Relaxed structures: Sr3V2O8

The amount of Al in Sr3V2O8 was varied, by putting it in place of one V atom in cells of 52 and 26 atoms. In each cell the atoms and the lattice relaxed.

Al substituting for V in Sr3V2O8 (R-3m), 12.5% Al, spin-polarized, relaxed in r2SCAN (doubtful: the cell's symmetry or starting geometry may have kept it from a lower structure):
{"group": "R3m", "cell": {"a": 11.229, "c": 20.133}, "sites": [["Al", "3a", 0, 0, 0.4067], ["O", "3a", 0, 0, 0.3214], ["O", "3a", 0, 0, 0.6778], ["O", "9b", 0.0009, 0.5005, 0.3216], ["O", "9b", 0.0831, 0.1661, 0.4392], ["O", "9b", 0.0838, 0.1677, 0.8984], ["O", "9b", 0.1662, 0.0831, 0.5658], ["O", "9b", 0.1667, 0.3334, 0.0112], ["O", "9b", 0.1679, 0.0839, 0.1009], ["O", "18c", 0.0007, 0.2494, 0.7675], ["O", "18c", 0.0835, 0.4161, 0.8985], ["Sr", "3a", 0, 0, 0.0001], ["Sr", "3a", 0, 0, 0.2014], ["Sr", "3a", 0, 0, 0.7977], ["Sr", "9b", 0.1683, 0.3365, 0.3325], ["Sr", "9b", 0.1683, 0.3365, 0.5349], ["Sr", "9b", 0.1684, 0.3369, 0.1312], ["V", "3a", 0, 0, 0.5938], ["V", "9b", 0.0001, 0.5001, 0.4056], ["V", "9b", 0.1668, 0.3336, 0.9272]]}

Al substituting for V in Sr3V2O8 (R-3m), 12.5% Al, spin-polarized, relaxed in PBEsol (doubtful: the cell's symmetry or starting geometry may have kept it from a lower structure):
{"group": "R3m", "cell": {"a": 11.171, "c": 19.989}, "sites": [["Al", "3a", 0, 0, 0.9083], ["O", "3a", 0, 0, 0.1787], ["O", "3a", 0, 0, 0.8211], ["O", "9b", 0.0011, 0.5005, 0.821], ["O", "9b", 0.0834, 0.1668, 0.3982], ["O", "9b", 0.0845, 0.1691, 0.9387], ["O", "9b", 0.1667, 0.0833, 0.6009], ["O", "9b", 0.167, 0.334, 0.5115], ["O", "9b", 0.1672, 0.0836, 0.066], ["O", "18c", 0, 0.2489, 0.2679], ["O", "18c", 0.0003, 0.25, 0.7314], ["Sr", "3a", 0, 0, 0.2982], ["Sr", "3a", 0, 0, 0.4999], ["Sr", "3a", 0, 0, 0.7008], ["Sr", "9b", 0.1675, 0.335, 0.8332], ["Sr", "9b", 0.1677, 0.3355, 0.0345], ["Sr", "9b", 0.1693, 0.3386, 0.6312], ["V", "3a", 0, 0, 0.0942], ["V", "9b", 0, 0.5, 0.9056], ["V", "9b", 0.1669, 0.3338, 0.4269]]}

Al substituting for V in Sr3V2O8 (R-3m), 12.5% Al, spin-polarized, relaxed in r2SCAN+D3(BJ)-ATM (doubtful: the cell's symmetry or starting geometry may have kept it from a lower structure):
{"group": "R3m", "cell": {"a": 11.176, "c": 20.116}, "sites": [["Al", "3a", 0, 0, 0.9059], ["O", "3a", 0, 0, 0.178], ["O", "3a", 0, 0, 0.8208], ["O", "9b", 0.0006, 0.5003, 0.8215], ["O", "9b", 0.083, 0.1659, 0.9395], ["O", "9b", 0.0836, 0.1672, 0.3983], ["O", "9b", 0.1667, 0.0833, 0.0659], ["O", "9b", 0.1668, 0.3336, 0.5113], ["O", "9b", 0.1674, 0.0837, 0.601], ["O", "18c", 0.0001, 0.2493, 0.2675], ["O", "18c", 0.0832, 0.4161, 0.3983], ["Sr", "3a", 0, 0, 0.2977], ["Sr", "3a", 0, 0, 0.5001], ["Sr", "3a", 0, 0, 0.7015], ["Sr", "9b", 0.1679, 0.3358, 0.8324], ["Sr", "9b", 0.1682, 0.3364, 0.0351], ["Sr", "9b", 0.1685, 0.3369, 0.6312], ["V", "3a", 0, 0, 0.094], ["V", "9b", 0.0001, 0.5001, 0.9056], ["V", "9b", 0.1668, 0.3337, 0.4272]]}

Al substituting for V in Sr3V2O8 (R-3m), 12.5% Al, spin-polarized, relaxed in HSE06 (doubtful: the cell's symmetry or starting geometry may have kept it from a lower structure):
{"group": "R3m", "cell": {"a": 11.234, "c": 20.152}, "sites": [["Al", "3a", 0, 0, 0.9005], ["O", "3a", 0, 0, 0.1779], ["O", "3a", 0, 0, 0.8175], ["O", "9b", 0.0802, 0.1604, 0.9414], ["O", "9b", 0.0842, 0.1684, 0.3996], ["O", "9b", 0.1655, 0.0827, 0.0673], ["O", "9b", 0.167, 0.3339, 0.1556], ["O", "9b", 0.1679, 0.3358, 0.5109], ["O", "9b", 0.1695, 0.0848, 0.6005], ["O", "18c", 0.0007, 0.2502, 0.2666], ["O", "18c", 0.0825, 0.4134, 0.3983], ["Sr", "3a", 0, 0, 0.2974], ["Sr", "3a", 0, 0, 0.5006], ["Sr", "3a", 0, 0, 0.7024], ["Sr", "9b", 0.1671, 0.3343, 0.8306], ["Sr", "9b", 0.1678, 0.3357, 0.6316], ["Sr", "9b", 0.1689, 0.3377, 0.036], ["V", "3a", 0, 0, 0.0948], ["V", "9b", 0.0005, 0.5003, 0.9054], ["V", "9b", 0.1669, 0.3337, 0.4276]]}

Al substituting for V in Sr3V2O8 (R-3m), 25% Al, spin-polarized, relaxed in r2SCAN (doubtful: the cell's symmetry or starting geometry may have kept it from a lower structure):
26
Lattice="-5.6047 0 0 2.8024 4.8538 0 0 -3.2359 -13.4669" pbc="T T T"
O -2.802 -1.618 -13.239
V 0 0 -12.002
O 0 -1.611 -11.421
O -1.395 0.806 -11.421
O 1.395 0.806 -11.421
Sr -2.802 -1.618 -10.829
Sr -2.802 1.618 -9.402
O -4.208 -0.806 -8.787
O -1.396 -0.806 -8.787
O 0 1.612 -8.787
V 0 0 -8.207
O -2.802 1.618 -7.011
Sr -2.802 -1.618 -6.789
O 0 0 -6.517
Al -2.802 1.618 -5.299
O -2.802 0.007 -4.622
O -1.407 2.423 -4.622
O 1.407 2.423 -4.622
Sr 0 0 -4.079
Sr 0 3.236 -2.658
O -4.199 0.812 -2.04
O -1.406 0.812 -2.04
O -2.802 3.23 -2.04
V -2.802 1.618 -1.467
O 0 3.236 -0.224
Sr 0 0 -0.003

Al substituting for V in Sr3V2O8 (R-3m), 25% Al, spin-polarized, relaxed in PBEsol (doubtful: the cell's symmetry or starting geometry may have kept it from a lower structure):
26
Lattice="-5.5652 0 0 2.7826 4.8196 0 0 -3.2131 -13.3965" pbc="T T T"
O -2.783 -1.607 -13.159
V 0 0 -11.939
O 0 -1.611 -11.358
O -1.395 0.805 -11.358
O 1.395 0.805 -11.358
Sr -2.783 -1.607 -10.769
Sr -2.783 1.607 -9.352
O -4.171 -0.805 -8.749
O -1.395 -0.805 -8.749
O 0 1.61 -8.749
V 0 0 -8.164
O -2.783 1.607 -6.993
Sr -2.783 -1.607 -6.735
O 0 0 -6.472
Al -2.783 1.607 -5.263
O -2.783 -0.018 -4.601
O -1.376 2.419 -4.601
O 1.376 2.419 -4.601
Sr 0 0 -4.051
Sr 0 3.213 -2.653
O -4.179 0.8 -2.031
O -1.386 0.8 -2.031
O -2.783 3.219 -2.031
V -2.783 1.607 -1.458
O 0 3.213 -0.233
Sr 0 0 -0.001

Al substituting for V in Sr3V2O8 (R-3m), 25% Al, spin-polarized, relaxed in r2SCAN+D3(BJ)-ATM (doubtful: the cell's symmetry or starting geometry may have kept it from a lower structure):
26
Lattice="-5.5771 0 0 2.7886 4.8299 0 0 -3.22 -13.4584" pbc="T T T"
O -2.789 -1.61 -13.228
V 0 0 -11.994
O 0 -1.608 -11.412
O -1.392 0.804 -11.412
O 1.392 0.804 -11.412
Sr -2.789 -1.61 -10.823
Sr -2.789 1.61 -9.395
O -4.184 -0.804 -8.785
O -1.393 -0.804 -8.785
O 0 1.608 -8.785
V 0 0 -8.201
O -2.789 1.61 -7.013
Sr -2.789 -1.61 -6.787
O 0 0 -6.511
Al -2.789 1.61 -5.304
O -2.789 0.005 -4.615
O -1.398 2.413 -4.615
O 1.398 2.413 -4.615
Sr 0 0 -4.076
Sr 0 3.22 -2.651
O -4.182 0.805 -2.04
O -1.395 0.805 -2.04
O -2.789 3.219 -2.04
V -2.789 1.61 -1.464
O 0 3.22 -0.226
Sr 0 0 -0.002

Al substituting for V in Sr3V2O8 (R-3m), 25% Al, spin-polarized, relaxed in HSE06 (doubtful: the cell's symmetry or starting geometry may have kept it from a lower structure):
26
Lattice="-5.6223 0 0 2.8111 4.869 0 0 -3.246 -13.4981" pbc="T T T"
Sr -2.811 1.623 -13.489
O -2.811 -1.623 -13.275
V 0 0 -12.027
O 0 -1.604 -11.458
O -1.389 0.802 -11.458
O 1.389 0.802 -11.458
Sr -2.811 -1.623 -10.869
Sr -2.811 1.623 -9.409
O -4.236 -0.8 -8.81
O -1.386 -0.8 -8.81
O 0 1.601 -8.81
V 0 0 -8.224
O -2.811 1.623 -7.067
Sr -2.811 -1.623 -6.924
O 0 0 -6.545
Al -2.811 1.623 -5.392
O -2.811 0.049 -4.596
O -1.448 2.41 -4.596
O 1.448 2.41 -4.596
Sr 0 0 -4.079
Sr 0 3.246 -2.608
O -4.202 0.82 -2.021
O -1.421 0.82 -2.021
O -2.811 3.229 -2.021
V -2.811 1.623 -1.456
O 0 3.246 -0.205
